Relaxed structures: Sr2SnO4

In Sr2SnO4, one Sn atom in 4 was replaced by Pd, W or Ir. All runs used one cell of 28 atoms, in which the atoms and the lattice relaxed.

Sr2SnO4 (P42/ncm), relaxed in r2SCAN+rVV10:
{"group": "P4_2/ncm", "origin": 2, "cell": {"a": 5.748, "c": 12.484}, "sites": [["O", "4a", 0.25, 0.75, 0], ["O", "4e", 0.25, 0.25, 0.024], ["O", "8i", 0.0351, 0.0351, 0.8369], ["Sn", "4d", 0, 0, 0], ["Sr", "8i", 0.0109, 0.0109, 0.3532]]}

Pd substituting for Sn in Sr2SnO4 (P42/ncm), 1 in 4, relaxed in HSE06:
{"group": "C2/m", "cell": {"a": 8.078, "b": 8.082, "c": 12.458, "beta": 90.03}, "sites": [["O", "4g", 0, 0.2454, 0], ["O", "4h", 0, 0.2528, 0.5], ["O", "4i", 0.03, 0.5, 0.8397], ["O", "4i", 0.0327, 0, 0.1606], ["O", "4i", 0.245, 0, 0.9772], ["O", "4i", 0.2481, 0, 0.4754], ["O", "8j", 0.2498, 0.285, 0.3363], ["Pd", "2a", 0, 0, 0], ["Sn", "2b", 0, 0.5, 0], ["Sn", "4f", 0.25, 0.25, 0.5], ["Sr", "4i", 0.0113, 0.5, 0.3525], ["Sr", "4i", 0.0118, 0, 0.6495], ["Sr", "8j", 0.2484, 0.2397, 0.1437]]}

Pd substituting for Sn in Sr2SnO4 (P42/ncm), 1 in 4, relaxed in PBEsol:
{"group": "C2/m", "cell": {"a": 8.089, "b": 8.099, "c": 12.372, "beta": 90.03}, "sites": [["O", "4g", 0, 0.2457, 0], ["O", "4h", 0, 0.252, 0.5], ["O", "4i", 0.0341, 0.5, 0.8382], ["O", "4i", 0.0373, 0, 0.162], ["O", "4i", 0.2451, 0, 0.9724], ["O", "4i", 0.2491, 0, 0.4716], ["O", "8j", 0.2497, 0.2894, 0.335], ["Pd", "2a", 0, 0, 0], ["Sn", "2b", 0, 0.5, 0], ["Sn", "4f", 0.25, 0.25, 0.5], ["Sr", "4i", 0.0129, 0, 0.6496], ["Sr", "4i", 0.0132, 0.5, 0.3528], ["Sr", "8j", 0.2483, 0.2382, 0.1436]]}

Pd substituting for Sn in Sr2SnO4 (P42/ncm), 1 in 4, relaxed in r2SCAN+rVV10:
{"group": "C2/m", "cell": {"a": 8.047, "b": 8.052, "c": 12.493, "beta": 90.02}, "sites": [["O", "4g", 0, 0.2466, 0], ["O", "4h", 0, 0.2536, 0.5], ["O", "4i", 0.0259, 0.5, 0.8389], ["O", "4i", 0.0279, 0, 0.1617], ["O", "4i", 0.2462, 0, 0.9795], ["O", "4i", 0.2472, 0, 0.4786], ["O", "8j", 0.2499, 0.2802, 0.3358], ["Pd", "2a", 0, 0, 0], ["Sn", "2b", 0, 0.5, 0], ["Sn", "4f", 0.25, 0.25, 0.5], ["Sr", "4i", 0.0088, 0.5, 0.3525], ["Sr", "4i", 0.0097, 0, 0.6491], ["Sr", "8j", 0.2489, 0.2419, 0.1436]]}

W substituting for Sn in Sr2SnO4 (P42/ncm), 1 in 4, spin-polarized, relaxed in HSE06:
{"group": "C2/m", "cell": {"a": 8.175, "b": 8.12, "c": 12.432, "beta": 90.19}, "sites": [["O", "4g", 0, 0.2462, 0], ["O", "4h", 0, 0.2488, 0.5], ["O", "4i", 0.034, 0, 0.1606], ["O", "4i", 0.0398, 0.5, 0.8379], ["O", "4i", 0.2481, 0.5, 0.0276], ["O", "4i", 0.249, 0.5, 0.5266], ["O", "8j", 0.249, 0.2885, 0.337], ["Sn", "2b", 0, 0.5, 0], ["Sn", "4f", 0.25, 0.25, 0.5], ["Sr", "4i", 0.0126, 0.5, 0.3528], ["Sr", "4i", 0.0132, 0, 0.6474], ["Sr", "8j", 0.2489, 0.2374, 0.1456], ["W", "2a", 0, 0, 0]]}

W substituting for Sn in Sr2SnO4 (P42/ncm), 1 in 4, spin-polarized, relaxed in PBEsol:
{"group": "C2/m", "cell": {"a": 8.166, "b": 8.13, "c": 12.383, "beta": 90.27}, "sites": [["O", "4g", 0, 0.2444, 0], ["O", "4h", 0, 0.248, 0.5], ["O", "4i", 0.0358, 0, 0.1605], ["O", "4i", 0.0436, 0.5, 0.8375], ["O", "4i", 0.2482, 0.5, 0.5298], ["O", "4i", 0.2485, 0, 0.9689], ["O", "8j", 0.2487, 0.2926, 0.3348], ["Sn", "2b", 0, 0.5, 0], ["Sn", "4f", 0.25, 0.25, 0.5], ["Sr", "4i", 0.014, 0.5, 0.3532], ["Sr", "4i", 0.0148, 0, 0.6473], ["Sr", "8j", 0.2476, 0.2361, 0.1462], ["W", "2a", 0, 0, 0]]}

W substituting for Sn in Sr2SnO4 (P42/ncm), 1 in 4, spin-polarized, relaxed in r2SCAN:
{"group": "C2/m", "cell": {"a": 8.162, "b": 8.117, "c": 12.5, "beta": 90.3}, "sites": [["O", "4g", 0, 0.2464, 0], ["O", "4h", 0, 0.2494, 0.5], ["O", "4i", 0.0295, 0, 0.1609], ["O", "4i", 0.0378, 0.5, 0.8378], ["O", "4i", 0.2484, 0.5, 0.0268], ["O", "4i", 0.2495, 0.5, 0.5243], ["O", "8j", 0.2486, 0.285, 0.3368], ["Sn", "2b", 0, 0.5, 0], ["Sn", "4f", 0.25, 0.25, 0.5], ["Sr", "4i", 0.0104, 0.5, 0.3529], ["Sr", "4i", 0.0121, 0, 0.6473], ["Sr", "8j", 0.2479, 0.2386, 0.1457], ["W", "2a", 0, 0, 0]]}

W substituting for Sn in Sr2SnO4 (P42/ncm), 1 in 4, spin-polarized, relaxed in r2SCAN+rVV10:
{"group": "C2/m", "cell": {"a": 8.124, "b": 8.084, "c": 12.482, "beta": 90.36}, "sites": [["O", "4g", 0, 0.2465, 0], ["O", "4h", 0, 0.2482, 0.5], ["O", "4i", 0.0278, 0, 0.1613], ["O", "4i", 0.0369, 0.5, 0.8376], ["O", "4i", 0.2483, 0.5, 0.5234], ["O", "4i", 0.2487, 0.5, 0.0265], ["O", "8j", 0.2482, 0.2835, 0.3365], ["Sn", "2b", 0, 0.5, 0], ["Sn", "4f", 0.25, 0.25, 0.5], ["Sr", "4i", 0.0097, 0.5, 0.3529], ["Sr", "4i", 0.0113, 0, 0.6474], ["Sr", "8j", 0.2476, 0.239, 0.1458], ["W", "2a", 0, 0, 0]]}

Ir substituting for Sn in Sr2SnO4 (P42/ncm), 1 in 4, spin-polarized, relaxed in HSE06:
{"group": "C2/m", "cell": {"a": 8.124, "b": 8.091, "c": 12.428, "beta": 90.19}, "sites": [["Ir", "2a", 0, 0, 0], ["O", "4g", 0, 0.245, 0], ["O", "4h", 0, 0.2447, 0.5], ["O", "4i", 0.0321, 0, 0.1597], ["O", "4i", 0.035, 0.5, 0.839], ["O", "4i", 0.2451, 0.5, 0.5254], ["O", "4i", 0.2492, 0, 0.9739], ["O", "8j", 0.2488, 0.2864, 0.3363], ["Sn", "2b", 0, 0.5, 0], ["Sn", "4f", 0.25, 0.25, 0.5], ["Sr", "4i", 0.0116, 0, 0.6488], ["Sr", "4i", 0.0128, 0.5, 0.3523], ["Sr", "8j", 0.2488, 0.2387, 0.1437]]}

Ir substituting for Sn in Sr2SnO4 (P42/ncm), 1 in 4, spin-polarized, relaxed in PBEsol:
{"group": "C2/m", "cell": {"a": 8.103, "b": 8.118, "c": 12.356, "beta": 90.12}, "sites": [["Ir", "2a", 0, 0, 0], ["O", "4g", 0, 0.2467, 0], ["O", "4h", 0, 0.2509, 0.5], ["O", "4i", 0.0358, 0, 0.1611], ["O", "4i", 0.0381, 0.5, 0.8379], ["O", "4i", 0.2459, 0, 0.9712], ["O", "4i", 0.2496, 0, 0.4714], ["O", "8j", 0.2493, 0.29, 0.335], ["Sn", "2b", 0, 0.5, 0], ["Sn", "4f", 0.25, 0.25, 0.5], ["Sr", "4i", 0.0131, 0.5, 0.3526], ["Sr", "4i", 0.0135, 0, 0.6489], ["Sr", "8j", 0.2476, 0.2372, 0.1438]]}

Ir substituting for Sn in Sr2SnO4 (P42/ncm), 1 in 4, spin-polarized, relaxed in r2SCAN:
{"group": "C2/m", "cell": {"a": 8.124, "b": 8.094, "c": 12.485, "beta": 90.2}, "sites": [["Ir", "2a", 0, 0, 0], ["O", "4g", 0, 0.2457, 0], ["O", "4h", 0, 0.2476, 0.5], ["O", "4i", 0.0287, 0, 0.1603], ["O", "4i", 0.0329, 0.5, 0.8387], ["O", "4i", 0.2478, 0.5, 0.5233], ["O", "4i", 0.2499, 0, 0.9747], ["O", "8j", 0.2489, 0.2832, 0.3361], ["Sn", "2b", 0, 0.5, 0], ["Sn", "4f", 0.25, 0.25, 0.5], ["Sr", "4i", 0.0106, 0.5, 0.3525], ["Sr", "4i", 0.0108, 0, 0.6485], ["Sr", "8j", 0.2487, 0.2399, 0.1437]]}

Ir substituting for Sn in Sr2SnO4 (P42/ncm), 1 in 4, spin-polarized, relaxed in r2SCAN+rVV10:
{"group": "C2/m", "cell": {"a": 8.091, "b": 8.06, "c": 12.462, "beta": 90.23}, "sites": [["Ir", "2a", 0, 0, 0], ["O", "4g", 0, 0.2459, 0], ["O", "4h", 0, 0.2452, 0.5], ["O", "4i", 0.0271, 0, 0.1604], ["O", "4i", 0.0316, 0.5, 0.8384], ["O", "4i", 0.2457, 0.5, 0.5224], ["O", "4i", 0.2499, 0, 0.9755], ["O", "8j", 0.2487, 0.2817, 0.3358], ["Sn", "2b", 0, 0.5, 0], ["Sn", "4f", 0.25, 0.25, 0.5], ["Sr", "4i", 0.0096, 0, 0.6485], ["Sr", "4i", 0.0103, 0.5, 0.3524], ["Sr", "8j", 0.2488, 0.2406, 0.1436]]}
